Relaxed structures from a DFT study of Li on Si's site in Si (Fd-3m)

They can include metastable forms and reference structures, such as a clean host or a free molecule. Learned potentials proposed many of the starting structures, and made any amorphous part.

A periodic cell (LiSi53, charge -3), relaxed in r2SCAN with forces of up to 0.16 eV/Å left:
54
Lattice="8.1665 -8.1665 0 8.1665 0 8.1665 0 -8.1665 8.1665" pbc="T T T"
Si 7.459 -6.068 2.024
Si 4.764 -3.406 2.026
Si 2.096 -0.723 2.028
Si 8.908 -10.208 3.392
Si 6.131 -7.421 3.384
Si 3.404 -4.764 3.426
Si 7.5 -8.831 4.704
Si 10.203 -6.128 4.708
Si 4.739 -6.162 4.789
Si 2.005 -3.431 4.792
Si 7.513 -3.381 4.788
Si 4.783 -0.65 4.786
Si 6.137 -10.192 6.09
Si 11.582 -10.227 6.125
Si 8.851 -7.483 6.104
Si 6.104 -4.749 6.127
Si 8.878 -12.979 6.168
Si 3.352 -7.451 6.167
Si 7.476 -11.58 7.459
Si 4.749 -8.855 7.46
Si 10.214 -8.847 7.47
Si 7.484 -6.121 7.468
Si 12.952 -6.111 7.459
Si 4.757 -3.407 7.534
Si 10.222 -3.384 7.458
Si 7.613 -0.555 7.534
Si 1.886 -6.276 7.577
Si 11.502 -12.995 8.768
Si 8.841 -10.215 8.835
Si 14.353 -10.149 8.762
Si 6.114 -7.491 8.835
Si 11.582 -7.473 8.832
Si 8.856 -4.751 8.831
Si 6.115 -12.913 8.871
Si 3.421 -10.222 8.871
Li 8.817 -15.692 9.104
Si 10.206 -11.597 10.181
Si 7.481 -8.85 10.2
Si 12.975 -8.83 10.174
Si 4.73 -6.129 10.181
Si 10.213 -6.117 10.199
Si 7.501 -3.362 10.177
Si 14.299 -12.927 11.52
Si 11.575 -10.196 11.521
Si 11.575 -15.704 11.559
Si 8.798 -12.917 11.562
Si 6.122 -10.209 11.588
Si 8.848 -7.484 11.57
Si 12.935 -11.563 12.886
Si 10.222 -8.854 12.923
Si 7.476 -6.11 12.923
Si 14.331 -15.682 14.317
Si 11.567 -12.934 14.258
Si 8.818 -10.169 14.317

A periodic cell (LiSi53, charge -1), relaxed in r2SCAN with forces of up to 0.14 eV/Å left:
54
Lattice="8.1665 -8.1665 0 8.1665 0 8.1665 0 -8.1665 8.1665" pbc="T T T"
Si 7.434 -6.061 2.127
Si 4.765 -3.397 2.054
Si 2.231 -0.861 2.286
Si 8.83 -10.255 3.434
Si 6.114 -7.48 3.399
Si 3.394 -4.769 3.407
Si 7.482 -8.842 4.76
Si 4.752 -6.14 4.771
Si 10.215 -6.11 4.762
Si 2.03 -3.438 4.801
Si 7.504 -3.388 4.771
Si 4.802 -0.666 4.801
Si 8.875 -12.974 6.149
Si 6.118 -10.208 6.124
Si 11.586 -10.223 6.125
Si 8.852 -7.481 6.118
Si 3.364 -7.438 6.128
Si 6.108 -4.745 6.111
Si 7.501 -11.575 7.464
Si 4.752 -8.815 7.455
Si 10.218 -8.849 7.47
Si 1.952 -6.212 7.538
Si 7.48 -6.111 7.463
Si 12.948 -6.128 7.463
Si 4.764 -3.404 7.518
Si 10.187 -3.38 7.455
Si 7.561 -0.597 7.517
Si 11.53 -12.969 8.763
Si 6.15 -12.944 8.825
Si 3.391 -10.185 8.808
Si 8.852 -10.209 8.838
Si 14.33 -10.166 8.761
Si 6.123 -7.478 8.836
Si 11.58 -7.481 8.834
Si 8.848 -4.753 8.833
Li 8.95 -15.795 9.021
Si 10.229 -11.584 10.17
Si 12.958 -8.851 10.169
Si 7.492 -8.839 10.191
Si 4.752 -6.103 10.169
Si 10.208 -6.122 10.188
Si 7.473 -3.381 10.165
Si 14.297 -12.925 11.543
Si 11.571 -10.195 11.533
Si 11.625 -15.629 11.604
Si 8.857 -12.91 11.564
Si 6.138 -10.194 11.573
Si 8.849 -7.479 11.565
Si 12.931 -11.557 12.897
Si 10.218 -8.843 12.919
Si 7.484 -6.114 12.923
Si 14.335 -15.674 14.306
Si 11.581 -12.912 14.289
Si 8.813 -10.167 14.284

A periodic cell (LiSi53, charge -1, net moment 2 μB), relaxed in r2SCAN:
54
Lattice="8.1665 -8.1665 0 8.1665 0 8.1665 0 -8.1665 8.1665" pbc="T T T"
Si 4.76 -3.399 2.036
Si 7.328 -5.971 2.179
Si 2.174 -0.815 2.157
Si 8.843 -10.243 3.41
Si 6.086 -7.493 3.414
Si 3.398 -4.771 3.402
Si 7.492 -8.843 4.738
Si 10.209 -6.126 4.735
Si 4.734 -6.139 4.784
Si 2.03 -3.433 4.782
Si 7.497 -3.373 4.781
Si 4.792 -0.67 4.777
Si 8.871 -12.976 6.146
Si 6.127 -10.208 6.099
Si 11.579 -10.217 6.113
Si 3.36 -7.463 6.145
Si 8.851 -7.485 6.108
Si 6.117 -4.756 6.114
Si 7.497 -11.571 7.454
Si 4.764 -8.838 7.453
Si 10.214 -8.849 7.463
Si 1.939 -6.234 7.537
Si 7.487 -6.122 7.462
Si 12.936 -6.131 7.452
Si 4.762 -3.405 7.495
Si 10.204 -3.398 7.452
Si 7.577 -0.588 7.527
Si 11.528 -12.974 8.761
Si 6.103 -12.906 8.814
Si 3.421 -10.222 8.814
Si 8.848 -10.209 8.831
Si 14.33 -10.172 8.764
Si 6.126 -7.488 8.831
Si 11.574 -7.482 8.83
Si 8.852 -4.761 8.829
Li 8.828 -15.636 9.178
Si 10.223 -11.582 10.161
Si 12.948 -8.855 10.161
Si 7.492 -8.843 10.189
Si 4.752 -6.113 10.161
Si 10.208 -6.125 10.188
Si 7.479 -3.387 10.163
Si 14.296 -12.931 11.531
Si 11.572 -10.205 11.532
Si 11.604 -15.645 11.569
Si 8.859 -12.892 11.574
Si 6.133 -10.201 11.565
Si 8.85 -7.486 11.563
Si 12.935 -11.568 12.888
Si 10.22 -8.851 12.913
Si 7.484 -6.116 12.912
Si 14.335 -15.669 14.305
Si 11.573 -12.928 14.264
Si 8.833 -10.164 14.308

A periodic cell (LiSi53, charge +1), relaxed in r2SCAN with forces of up to 0.18 eV/Å left:
54
Lattice="8.1665 -8.1665 0 8.1665 0 8.1665 0 -8.1665 8.1665" pbc="T T T"
Si 4.765 -3.398 2.095
Si 7.188 -5.936 2.276
Si 2.236 -0.971 2.275
Si 8.795 -10.277 3.45
Si 3.384 -4.782 3.4
Si 6.052 -7.538 3.454
Si 10.187 -6.146 4.749
Si 7.477 -8.857 4.784
Si 4.735 -6.103 4.8
Si 2.063 -3.432 4.8
Si 7.484 -3.341 4.82
Si 4.823 -0.68 4.82
Si 8.824 -12.957 6.098
Si 6.103 -10.233 6.112
Si 11.587 -10.205 6.13
Si 3.38 -7.51 6.095
Si 8.839 -7.494 6.123
Si 6.127 -4.745 6.13
Si 1.951 -6.224 7.393
Si 7.493 -11.572 7.462
Si 4.765 -8.842 7.46
Si 10.209 -8.849 7.473
Si 7.483 -6.123 7.472
Si 12.907 -6.128 7.459
Si 4.808 -3.358 7.506
Si 10.202 -3.423 7.459
Si 7.713 -0.446 7.594
Si 11.521 -12.98 8.737
Si 6.087 -12.908 8.793
Si 3.424 -10.243 8.791
Si 8.839 -10.21 8.825
Si 14.396 -10.102 8.789
Si 6.125 -7.495 8.824
Si 11.564 -7.486 8.834
Si 8.846 -4.768 8.834
Li 9.31 -15.17 9.542
Si 10.205 -11.596 10.139
Si 4.74 -6.128 10.14
Si 12.928 -8.859 10.168
Si 7.494 -8.84 10.182
Si 10.202 -6.129 10.184
Si 7.474 -3.402 10.166
Si 14.261 -12.932 11.512
Si 11.567 -10.241 11.513
Si 8.848 -7.486 11.548
Si 11.6 -15.646 11.571
Si 8.852 -12.902 11.57
Si 6.15 -10.181 11.573
Si 12.921 -11.581 12.888
Si 10.228 -8.863 12.867
Si 7.471 -6.107 12.868
Si 14.373 -15.611 14.332
Si 11.56 -12.938 14.252
Si 8.889 -10.122 14.335

A periodic cell (LiSi53, charge +1, net moment 2 μB), relaxed in r2SCAN:
54
Lattice="8.1665 -8.1665 0 8.1665 0 8.1665 0 -8.1665 8.1665" pbc="T T T"
Si 4.762 -3.404 2.055
Si 7.438 -6.086 2.155
Si 2.079 -0.725 2.153
Si 8.818 -10.215 3.419
Si 6.117 -7.514 3.42
Si 3.394 -4.773 3.399
Si 7.478 -8.855 4.792
Si 4.768 -6.115 4.763
Si 10.213 -6.12 4.792
Si 2.052 -3.399 4.763
Si 7.473 -3.403 4.767
Si 4.761 -0.692 4.767
Si 8.823 -12.916 6.098
Si 6.114 -10.218 6.143
Si 11.571 -10.211 6.136
Si 3.419 -7.508 6.098
Si 8.845 -7.488 6.134
Si 6.122 -4.763 6.136
Si 2.226 -5.942 7.317
Si 7.36 -0.805 7.379
Si 7.493 -11.565 7.491
Si 4.768 -8.839 7.491
Si 10.208 -8.847 7.485
Si 7.487 -6.124 7.486
Si 12.925 -6.137 7.491
Si 4.77 -3.397 7.497
Si 10.198 -3.408 7.491
Li 8.892 -15.605 8.603
Si 6.149 -12.958 8.825
Si 3.375 -10.183 8.826
Si 8.852 -10.207 8.85
Si 6.128 -7.48 8.85
Si 11.595 -12.906 8.87
Si 14.279 -10.219 8.866
Si 11.566 -7.494 8.853
Si 8.839 -4.764 8.853
Si 10.206 -11.563 10.209
Si 7.487 -8.847 10.197
Si 12.923 -8.85 10.209
Si 4.77 -6.128 10.209
Si 10.205 -6.127 10.198
Si 7.481 -3.409 10.209
Si 11.573 -15.63 11.586
Si 8.871 -12.927 11.586
Si 14.285 -12.929 11.576
Si 6.13 -10.202 11.564
Si 11.571 -10.213 11.576
Si 8.845 -7.487 11.556
Si 12.928 -11.572 12.936
Si 10.2 -8.845 12.912
Si 7.486 -6.134 12.912
Si 14.281 -15.64 14.276
Si 11.575 -12.925 14.31
Si 8.862 -10.217 14.277

A periodic cell (LiSi53, charge -2, net moment 1 μB), relaxed in r2SCAN with forces of up to 0.15 eV/Å left:
54
Lattice="8.1665 -8.1665 0 8.1665 0 8.1665 0 -8.1665 8.1665" pbc="T T T"
Si 7.534 -6.142 2.021
Si 4.779 -3.414 2.032
Si 2.256 -0.884 2.261
Si 8.833 -10.247 3.439
Si 6.133 -7.427 3.383
Si 3.396 -4.759 3.413
Si 7.476 -8.821 4.738
Si 10.195 -6.1 4.74
Si 4.743 -6.144 4.769
Si 2.016 -3.438 4.806
Si 7.502 -3.381 4.767
Si 4.798 -0.653 4.798
Si 6.126 -10.199 6.11
Si 11.577 -10.213 6.127
Si 8.849 -7.476 6.114
Si 3.357 -7.436 6.141
Si 6.1 -4.74 6.111
Si 8.867 -12.979 6.17
Si 10.194 -3.382 7.45
Si 7.479 -11.579 7.47
Si 4.752 -8.823 7.451
Si 10.21 -8.84 7.476
Si 7.477 -6.106 7.461
Si 12.956 -6.109 7.47
Si 4.758 -3.399 7.52
Si 7.607 -0.567 7.529
Si 1.905 -6.254 7.566
Si 11.507 -12.974 8.763
Si 3.428 -10.225 8.819
Si 8.842 -10.21 8.837
Si 14.338 -10.145 8.758
Si 6.121 -7.48 8.834
Si 11.582 -7.471 8.834
Si 8.851 -4.752 8.833
Si 6.159 -12.953 8.873
Li 8.987 -15.844 9.099
Si 10.209 -11.588 10.181
Si 7.485 -8.839 10.195
Si 12.968 -8.829 10.177
Si 4.744 -6.105 10.165
Si 10.21 -6.116 10.194
Si 7.478 -3.371 10.162
Si 14.293 -12.918 11.535
Si 11.573 -10.192 11.523
Si 11.614 -15.628 11.604
Si 8.808 -12.915 11.556
Si 6.124 -10.196 11.575
Si 8.846 -7.477 11.567
Si 12.927 -11.554 12.895
Si 10.22 -8.845 12.916
Si 7.477 -6.109 12.921
Si 14.338 -15.67 14.323
Si 11.574 -12.921 14.279
Si 8.81 -10.168 14.29

A periodic cell (LiSi53, net moment 1 μB), relaxed in r2SCAN:
54
Lattice="8.1665 -8.1665 0 8.1665 0 8.1665 0 -8.1665 8.1665" pbc="T T T"
Si 4.767 -3.398 2.068
Si 7.333 -5.973 2.196
Si 2.289 -0.924 2.307
Si 8.824 -10.262 3.435
Si 6.092 -7.499 3.412
Si 3.393 -4.778 3.399
Si 7.489 -8.841 4.758
Si 4.739 -6.131 4.785
Si 10.211 -6.12 4.756
Si 2.044 -3.448 4.802
Si 7.496 -3.371 4.783
Si 4.81 -0.681 4.799
Si 8.857 -12.977 6.145
Si 6.123 -10.207 6.109
Si 11.581 -10.217 6.121
Si 3.364 -7.467 6.131
Si 8.852 -7.482 6.112
Si 6.12 -4.752 6.111
Si 7.5 -11.564 7.459
Si 4.771 -8.823 7.457
Si 10.216 -8.844 7.466
Si 1.935 -6.235 7.523
Si 7.488 -6.117 7.463
Si 12.931 -6.123 7.46
Si 4.766 -3.406 7.5
Si 10.196 -3.399 7.459
Si 7.57 -0.586 7.502
Si 11.522 -12.978 8.763
Si 6.123 -12.918 8.802
Si 3.416 -10.209 8.791
Si 8.852 -10.204 8.829
Si 14.335 -10.165 8.768
Si 6.133 -7.481 8.831
Si 11.575 -7.481 8.829
Si 8.85 -4.761 8.831
Li 8.93 -15.751 9.165
Si 10.225 -11.576 10.16
Si 12.948 -8.851 10.163
Si 7.499 -8.837 10.184
Si 4.76 -6.11 10.159
Si 10.208 -6.126 10.184
Si 7.479 -3.389 10.163
Si 14.289 -12.921 11.534
Si 11.578 -10.206 11.527
Si 11.629 -15.622 11.595
Si 8.873 -12.894 11.57
Si 6.149 -10.189 11.562
Si 8.851 -7.48 11.556
Si 12.933 -11.56 12.896
Si 10.225 -8.846 12.899
Si 7.484 -6.109 12.901
Si 14.336 -15.643 14.3
Si 11.576 -12.917 14.272
Si 8.85 -10.162 14.292

A periodic cell (LiSi53, net moment 3 μB), relaxed in r2SCAN:
54
Lattice="8.1665 -8.1665 0 8.1665 0 8.1665 0 -8.1665 8.1665" pbc="T T T"
Si 7.462 -6.095 2.071
Si 4.771 -3.405 2.052
Si 2.085 -0.719 2.084
Si 8.858 -10.205 3.411
Si 6.138 -7.478 3.408
Si 3.405 -4.769 3.418
Si 7.496 -8.843 4.762
Si 4.772 -6.129 4.771
Si 10.212 -6.126 4.763
Si 2.047 -3.401 4.773
Si 7.493 -3.408 4.768
Si 4.769 -0.68 4.769
Si 8.837 -12.924 6.126
Si 6.134 -10.205 6.126
Si 11.579 -10.21 6.141
Si 3.417 -7.5 6.128
Si 8.855 -7.487 6.131
Si 6.129 -4.764 6.141
Si 2.166 -6.005 7.384
Si 7.379 -0.79 7.389
Si 7.487 -11.563 7.491
Si 4.775 -8.852 7.493
Si 10.215 -8.845 7.49
Si 7.495 -6.126 7.489
Si 12.933 -6.12 7.492
Si 4.771 -3.403 7.501
Si 10.218 -3.404 7.491
Li 8.867 -15.662 8.731
Si 6.131 -12.93 8.854
Si 11.59 -12.919 8.868
Si 3.411 -10.211 8.856
Si 8.857 -10.211 8.855
Si 14.286 -10.219 8.866
Si 6.132 -7.485 8.855
Si 11.577 -7.487 8.856
Si 8.852 -4.762 8.855
Si 10.211 -11.571 10.216
Si 7.493 -8.849 10.207
Si 12.941 -8.839 10.215
Si 4.77 -6.132 10.216
Si 10.216 -6.123 10.208
Si 7.498 -3.4 10.213
Si 11.571 -15.658 11.577
Si 8.849 -12.937 11.573
Si 14.298 -12.929 11.574
Si 6.135 -10.205 11.581
Si 11.578 -10.208 11.574
Si 8.854 -7.487 11.569
Si 12.937 -11.569 12.933
Si 10.214 -8.846 12.926
Si 7.494 -6.128 12.924
Si 14.289 -15.639 14.291
Si 11.573 -12.931 14.295
Si 8.864 -10.214 14.291

A periodic cell (LiSi53, charge +1, net moment 2 μB), relaxed in r2SCAN with forces of up to 0.11 eV/Å left:
54
Lattice="8.1665 -8.1665 0 8.1665 0 8.1665 0 -8.1665 8.1665" pbc="T T T"
Si 4.777 -3.395 2.052
Si 2.073 -0.698 2.101
Si 7.432 -6.06 2.184
Si 8.845 -10.2 3.395
Si 6.131 -7.511 3.421
Si 3.412 -4.77 3.39
Si 2.071 -3.387 4.746
Si 7.5 -8.856 4.779
Si 4.785 -6.113 4.756
Si 10.229 -6.123 4.781
Si 7.491 -3.391 4.77
Si 4.78 -0.688 4.756
Si 8.849 -12.908 6.085
Si 6.142 -10.224 6.132
Si 11.59 -10.206 6.127
Si 3.452 -7.514 6.085
Si 8.861 -7.487 6.126
Si 6.143 -4.763 6.129
Si 2.297 -5.909 7.267
Si 7.405 -0.793 7.391
Si 7.517 -11.57 7.488
Si 4.794 -8.847 7.481
Si 10.226 -8.846 7.478
Si 7.505 -6.124 7.481
Si 12.946 -6.138 7.486
Si 4.8 -3.385 7.487
Si 10.225 -3.414 7.481
Li 8.833 -15.423 8.566
Si 6.162 -12.953 8.823
Si 3.392 -10.18 8.813
Si 8.872 -10.206 8.843
Si 6.148 -7.483 8.841
Si 11.585 -7.494 8.847
Si 8.862 -4.766 8.845
Si 11.628 -12.894 8.865
Si 14.305 -10.213 8.863
Si 10.225 -11.563 10.201
Si 7.507 -8.846 10.192
Si 12.942 -8.846 10.206
Si 4.793 -6.128 10.201
Si 10.225 -6.128 10.192
Si 7.505 -3.411 10.204
Si 11.583 -15.633 11.567
Si 8.887 -12.913 11.592
Si 14.31 -12.932 11.569
Si 6.15 -10.199 11.559
Si 11.593 -10.217 11.57
Si 8.87 -7.49 11.552
Si 12.95 -11.577 12.93
Si 10.225 -8.848 12.908
Si 7.511 -6.135 12.908
Si 14.304 -15.64 14.273
Si 11.597 -12.933 14.299
Si 8.888 -10.217 14.276

A periodic cell (LiSi53, charge +1, net moment 2 μB), relaxed in r2SCAN with forces of up to 0.14 eV/Å left:
54
Lattice="8.1665 -8.1665 0 8.1665 0 8.1665 0 -8.1665 8.1665" pbc="T T T"
Si 4.773 -3.393 2.065
Si 7.452 -6.087 2.158
Si 2.081 -0.714 2.161
Si 8.827 -10.204 3.432
Si 6.129 -7.504 3.432
Si 3.406 -4.76 3.408
Si 7.489 -8.844 4.809
Si 4.777 -6.104 4.771
Si 10.217 -6.112 4.805
Si 2.063 -3.39 4.772
Si 7.486 -3.397 4.776
Si 4.77 -0.679 4.773
Si 8.838 -12.904 6.114
Si 11.581 -10.201 6.145
Si 3.428 -7.49 6.116
Si 6.129 -4.752 6.147
Si 6.124 -10.207 6.16
Si 8.856 -7.479 6.153
Si 2.231 -5.933 7.33
Si 7.331 -0.831 7.365
Si 7.506 -11.553 7.504
Si 4.777 -8.826 7.505
Si 10.218 -8.843 7.5
Si 7.493 -6.113 7.498
Si 12.934 -6.127 7.508
Si 4.772 -3.392 7.511
Si 10.206 -3.4 7.506
Li 8.901 -15.612 8.556
Si 6.164 -12.949 8.837
Si 3.381 -10.17 8.837
Si 11.599 -12.904 8.884
Si 8.86 -10.195 8.868
Si 14.28 -10.219 8.888
Si 6.137 -7.47 8.864
Si 11.572 -7.484 8.866
Si 8.849 -4.758 8.866
Si 10.216 -11.555 10.221
Si 7.496 -8.833 10.215
Si 12.926 -8.839 10.225
Si 4.777 -6.121 10.224
Si 10.214 -6.117 10.214
Si 7.491 -3.407 10.226
Si 11.573 -15.623 11.597
Si 8.876 -12.925 11.592
Si 14.289 -12.921 11.595
Si 6.141 -10.194 11.576
Si 11.578 -10.208 11.593
Si 8.857 -7.477 11.575
Si 10.213 -8.834 12.931
Si 7.497 -6.122 12.929
Si 12.936 -11.561 12.957
Si 14.286 -15.631 14.288
Si 11.583 -12.918 14.324
Si 8.87 -10.211 14.289

A periodic cell (LiSi53, net moment 1 μB), relaxed in r2SCAN with forces of up to 0.24 eV/Å left:
54
Lattice="8.1665 -8.1665 0 8.1665 0 8.1665 0 -8.1665 8.1665" pbc="T T T"
Si 4.76 -3.415 2.081
Si 2.199 -0.874 2.234
Si 7.201 -5.882 2.31
Si 8.817 -10.264 3.433
Si 6.06 -7.523 3.446
Si 3.381 -4.789 3.421
Si 7.478 -8.857 4.77
Si 4.712 -6.133 4.824
Si 10.199 -6.141 4.764
Si 2.021 -3.44 4.797
Si 7.472 -3.373 4.821
Si 4.781 -0.679 4.799
Si 8.858 -12.988 6.137
Si 6.109 -10.226 6.122
Si 11.578 -10.238 6.127
Si 8.841 -7.499 6.128
Si 6.107 -4.766 6.147
Si 3.35 -7.502 6.157
Si 7.504 -11.58 7.459
Si 4.755 -8.853 7.477
Si 10.211 -8.868 7.474
Si 1.928 -6.25 7.511
Si 12.921 -6.154 7.462
Si 7.48 -6.136 7.483
Si 4.758 -3.407 7.522
Si 10.2 -3.414 7.474
Si 7.584 -0.576 7.514
Si 11.513 -12.994 8.771
Si 6.104 -12.925 8.794
Si 3.412 -10.237 8.828
Si 8.843 -10.222 8.843
Si 14.342 -10.168 8.783
Si 6.117 -7.5 8.847
Si 11.563 -7.498 8.843
Si 8.844 -4.773 8.845
Li 8.808 -15.589 9.268
Si 10.219 -11.595 10.168
Si 7.487 -8.857 10.199
Si 12.934 -8.872 10.173
Si 4.738 -6.127 10.171
Si 10.199 -6.141 10.201
Si 7.468 -3.4 10.175
Si 14.282 -12.945 11.534
Si 11.564 -10.224 11.543
Si 11.601 -15.653 11.589
Si 8.864 -12.899 11.592
Si 6.132 -10.203 11.587
Si 8.842 -7.5 11.572
Si 12.928 -11.583 12.898
Si 10.219 -8.865 12.912
Si 7.475 -6.123 12.909
Si 14.331 -15.668 14.3
Si 11.568 -12.936 14.281
Si 8.856 -10.17 14.321

A periodic cell (LiSi53, net moment 1 μB), relaxed in r2SCAN with forces of up to 0.22 eV/Å left:
54
Lattice="8.1665 -8.1665 0 8.1665 0 8.1665 0 -8.1665 8.1665" pbc="T T T"
Si 4.773 -3.399 2.072
Si 2.208 -0.888 2.213
Si 7.199 -5.961 2.262
Si 8.821 -10.251 3.426
Si 3.388 -4.768 3.409
Si 6.041 -7.529 3.46
Si 10.197 -6.141 4.743
Si 7.48 -8.856 4.769
Si 4.728 -6.102 4.811
Si 2.033 -3.411 4.781
Si 7.485 -3.341 4.826
Si 4.814 -0.655 4.811
Si 8.857 -12.957 6.099
Si 6.112 -10.234 6.11
Si 11.597 -10.217 6.12
Si 3.381 -7.503 6.11
Si 8.845 -7.493 6.121
Si 6.125 -4.744 6.144
Si 1.965 -6.221 7.411
Si 12.919 -6.138 7.45
Si 7.503 -11.582 7.456
Si 4.765 -8.85 7.46
Si 10.218 -8.859 7.467
Si 7.488 -6.126 7.477
Si 4.796 -3.364 7.517
Si 10.203 -3.403 7.463
Si 7.692 -0.447 7.612
Si 11.527 -12.983 8.74
Si 6.101 -12.926 8.797
Si 3.431 -10.241 8.812
Si 8.844 -10.216 8.829
Si 14.386 -10.114 8.78
Si 6.12 -7.493 8.833
Si 11.57 -7.489 8.835
Si 8.85 -4.761 8.839
Li 9.236 -15.223 9.446
Si 10.21 -11.605 10.147
Si 12.933 -8.869 10.17
Si 7.492 -8.846 10.187
Si 4.737 -6.122 10.153
Si 10.209 -6.128 10.191
Si 7.476 -3.385 10.166
Si 14.28 -12.933 11.516
Si 11.557 -10.232 11.523
Si 11.613 -15.658 11.581
Si 8.843 -12.912 11.57
Si 6.142 -10.187 11.583
Si 8.847 -7.484 11.557
Si 12.922 -11.583 12.885
Si 10.22 -8.861 12.889
Si 7.473 -6.11 12.892
Si 14.372 -15.648 14.331
Si 11.56 -12.933 14.264
Si 8.869 -10.118 14.349

A periodic cell (LiSi53, charge -1, net moment 2 μB), relaxed in r2SCAN with forces of up to 0.17 eV/Å left:
54
Lattice="8.1665 -8.1665 0 8.1665 0 8.1665 0 -8.1665 8.1665" pbc="T T T"
Si 4.772 -3.408 2.061
Si 7.336 -6.003 2.181
Si 2.207 -0.878 2.221
Si 8.829 -10.259 3.443
Si 6.083 -7.497 3.433
Si 3.398 -4.773 3.42
Si 7.48 -8.851 4.762
Si 4.741 -6.134 4.798
Si 10.198 -6.133 4.758
Si 2.032 -3.436 4.804
Si 7.499 -3.364 4.81
Si 4.802 -0.666 4.812
Si 6.116 -10.218 6.122
Si 11.579 -10.217 6.135
Si 3.368 -7.465 6.148
Si 8.843 -7.494 6.129
Si 6.117 -4.753 6.138
Si 8.866 -12.975 6.153
Si 7.493 -11.58 7.471
Si 10.211 -8.852 7.485
Si 4.757 -8.84 7.471
Si 1.942 -6.231 7.521
Si 7.483 -6.125 7.483
Si 12.931 -6.129 7.472
Si 4.773 -3.392 7.518
Si 10.202 -3.403 7.474
Si 7.634 -0.53 7.597
Si 11.526 -12.977 8.769
Si 6.107 -12.917 8.836
Si 3.432 -10.241 8.834
Si 8.842 -10.215 8.847
Si 14.349 -10.152 8.784
Si 6.121 -7.493 8.848
Si 11.572 -7.484 8.85
Si 8.848 -4.764 8.851
Li 8.991 -15.574 9.27
Si 10.215 -11.594 10.173
Si 12.944 -8.859 10.183
Si 7.49 -8.846 10.206
Si 4.74 -6.123 10.174
Si 10.206 -6.128 10.208
Si 7.473 -3.392 10.184
Si 14.281 -12.938 11.545
Si 11.564 -10.216 11.542
Si 11.603 -15.65 11.598
Si 8.848 -12.899 11.592
Si 6.134 -10.197 11.59
Si 8.847 -7.487 11.581
Si 12.925 -11.573 12.904
Si 10.222 -8.855 12.925
Si 7.476 -6.116 12.925
Si 14.35 -15.665 14.345
Si 11.566 -12.933 14.281
Si 8.84 -10.148 14.343

A periodic cell (LiSi53, charge -1, net moment 2 μB), relaxed in r2SCAN with forces of up to 0.28 eV/Å left:
54
Lattice="8.1665 -8.1665 0 8.1665 0 8.1665 0 -8.1665 8.1665" pbc="T T T"
Si 4.768 -3.413 2.03
Si 7.341 -6.001 2.184
Si 2.169 -0.847 2.171
Si 8.831 -10.253 3.413
Si 6.095 -7.502 3.42
Si 3.398 -4.775 3.402
Si 7.49 -8.854 4.749
Si 10.208 -6.139 4.744
Si 4.743 -6.146 4.774
Si 2.024 -3.433 4.775
Si 7.502 -3.374 4.784
Si 4.787 -0.671 4.781
Si 8.877 -12.973 6.134
Si 6.128 -10.218 6.116
Si 11.578 -10.225 6.117
Si 3.375 -7.468 6.13
Si 8.846 -7.491 6.119
Si 6.12 -4.761 6.114
Si 7.503 -11.588 7.461
Si 10.215 -8.856 7.468
Si 4.758 -8.842 7.456
Si 2.003 -6.18 7.477
Si 7.481 -6.126 7.471
Si 12.938 -6.144 7.461
Si 4.773 -3.405 7.496
Si 10.201 -3.408 7.461
Si 7.562 -0.613 7.543
Si 11.54 -12.963 8.763
Si 6.115 -12.929 8.822
Si 3.419 -10.233 8.819
Si 8.849 -10.219 8.836
Si 14.322 -10.181 8.78
Si 6.125 -7.499 8.837
Si 11.574 -7.492 8.84
Si 8.849 -4.771 8.84
Li 8.947 -15.546 9.158
Si 10.222 -11.59 10.169
Si 7.491 -8.856 10.196
Si 12.946 -8.865 10.178
Si 4.746 -6.122 10.16
Si 10.205 -6.137 10.198
Si 7.468 -3.4 10.17
Si 14.289 -12.947 11.541
Si 11.57 -10.219 11.547
Si 11.593 -15.658 11.566
Si 8.855 -12.908 11.584
Si 6.126 -10.208 11.571
Si 8.844 -7.494 11.573
Si 12.936 -11.58 12.905
Si 10.216 -8.86 12.921
Si 7.478 -6.128 12.926
Si 14.336 -15.687 14.319
Si 11.572 -12.941 14.277
Si 8.83 -10.169 14.323

A periodic cell (LiSi53, charge -2, net moment 1 μB), relaxed in r2SCAN with forces of up to 0.14 eV/Å left:
54
Lattice="8.1665 -8.1665 0 8.1665 0 8.1665 0 -8.1665 8.1665" pbc="T T T"
Si 4.731 -3.381 2.011
Si 2 -0.634 2.027
Si 7.36 -6.007 2.154
Si 8.859 -10.188 3.374
Si 6.08 -7.471 3.408
Si 3.383 -4.752 3.396
Si 7.471 -8.842 4.728
Si 10.197 -6.115 4.732
Si 4.75 -0.648 4.747
Si 4.719 -6.136 4.768
Si 1.998 -3.398 4.75
Si 7.485 -3.37 4.764
Si 8.882 -12.954 6.123
Si 6.106 -10.193 6.109
Si 11.567 -10.216 6.103
Si 8.824 -7.471 6.106
Si 3.342 -7.437 6.127
Si 6.09 -4.74 6.102
Si 7.482 -11.577 7.442
Si 12.929 -6.126 7.442
Si 4.723 -8.825 7.451
Si 10.198 -8.842 7.453
Si 1.95 -6.195 7.506
Si 7.458 -6.104 7.461
Si 4.744 -3.395 7.506
Si 10.184 -3.368 7.452
Si 7.536 -0.6 7.488
Si 11.507 -12.964 8.748
Si 14.318 -10.156 8.743
Si 6.108 -12.921 8.822
Si 3.35 -10.16 8.843
Si 8.824 -10.202 8.825
Si 6.094 -7.474 8.829
Si 11.558 -7.471 8.827
Si 8.828 -4.738 8.826
Li 8.723 -15.56 8.939
Si 10.198 -11.584 10.159
Si 7.466 -8.833 10.187
Si 12.942 -8.845 10.158
Si 4.714 -6.105 10.167
Si 10.187 -6.109 10.184
Si 7.463 -3.354 10.166
Si 11.549 -15.665 11.545
Si 14.277 -12.918 11.523
Si 11.551 -10.194 11.524
Si 8.824 -12.896 11.573
Si 6.104 -10.198 11.558
Si 8.825 -7.468 11.561
Si 12.917 -11.556 12.891
Si 10.194 -8.841 12.909
Si 7.458 -6.101 12.921
Si 14.299 -15.69 14.279
Si 11.552 -12.914 14.273
Si 8.791 -10.165 14.289
